Relaxed structures: BaSrTiS4

In BaSrTiS4, a fraction x of the Ti atoms was replaced by Hf. Every composition used one cell of 14 atoms with 2 of these sites, and the atoms and the lattice relaxed.

Ba2Sr2HfTiS8 (Amm2), unstable to distortion according to a learned potential, relaxed in PBEsol (Quantum ESPRESSO):
{"group": "Amm2", "cell": {"a": 6.755, "b": 6.757, "c": 15.245}, "sites": [["Ba", "2a", 0, 0, 0.9982], ["Ba", "2b", 0.5, 0, 0.5011], ["Hf", "2b", 0.5, 0, 0.1413], ["S", "2a", 0, 0, 0.4782], ["S", "2a", 0, 0, 0.8016], ["S", "2b", 0.5, 0, 0.3063], ["S", "2b", 0.5, 0, 0.9735], ["S", "8f", 0.2441, 0.2451, 0.6443], ["Sr", "2a", 0, 0, 0.2837], ["Sr", "2b", 0.5, 0, 0.7814], ["Ti", "2a", 0, 0, 0.6413]]}

Ba2Sr2HfTiS8 (Amm2), unstable to distortion according to a learned potential, relaxed in r2SCAN (VASP):
{"group": "Amm2", "cell": {"a": 6.814, "b": 6.816, "c": 15.445}, "sites": [["Ba", "2a", 0, 0, 0.9979], ["Ba", "2b", 0.5, 0, 0.5], ["Hf", "2b", 0.5, 0, 0.1416], ["S", "2a", 0, 0, 0.4787], ["S", "2a", 0, 0, 0.8011], ["S", "2b", 0.5, 0, 0.305], ["S", "2b", 0.5, 0, 0.9749], ["S", "8f", 0.245, 0.2457, 0.6442], ["Sr", "2a", 0, 0, 0.2838], ["Sr", "2b", 0.5, 0, 0.782], ["Ti", "2a", 0, 0, 0.6421]]}

BaSrHfS4 (I4mm), relaxed in HSE06 (VASP):
{"group": "I4mm", "cell": {"a": 4.909, "c": 15.398}, "sites": [["Ba", "2a", 0, 0, 0.0006], ["Hf", "2a", 0, 0, 0.3585], ["S", "2a", 0, 0, 0.1952], ["S", "2a", 0, 0, 0.5247], ["S", "4b", 0, 0.5, 0.3559], ["Sr", "2a", 0, 0, 0.7171]]}

BaSrHfS4 (I4mm), relaxed in PBEsol (Quantum ESPRESSO):
{"group": "I4mm", "cell": {"a": 4.885, "c": 15.258}, "sites": [["Ba", "2a", 0, 0, 0.9998], ["Hf", "2a", 0, 0, 0.3589], ["S", "2a", 0, 0, 0.1941], ["S", "2a", 0, 0, 0.5263], ["S", "4b", 0, 0.5, 0.3556], ["Sr", "2a", 0, 0, 0.7177]]}

BaSrHfS4 (I4mm), relaxed in r2SCAN (VASP):
{"group": "I4mm", "cell": {"a": 4.912, "c": 15.46}, "sites": [["Ba", "2a", 0, 0, 0.0008], ["Hf", "2a", 0, 0, 0.3585], ["S", "2a", 0, 0, 0.1952], ["S", "2a", 0, 0, 0.5249], ["S", "4b", 0, 0.5, 0.3558], ["Sr", "2a", 0, 0, 0.7171]]}
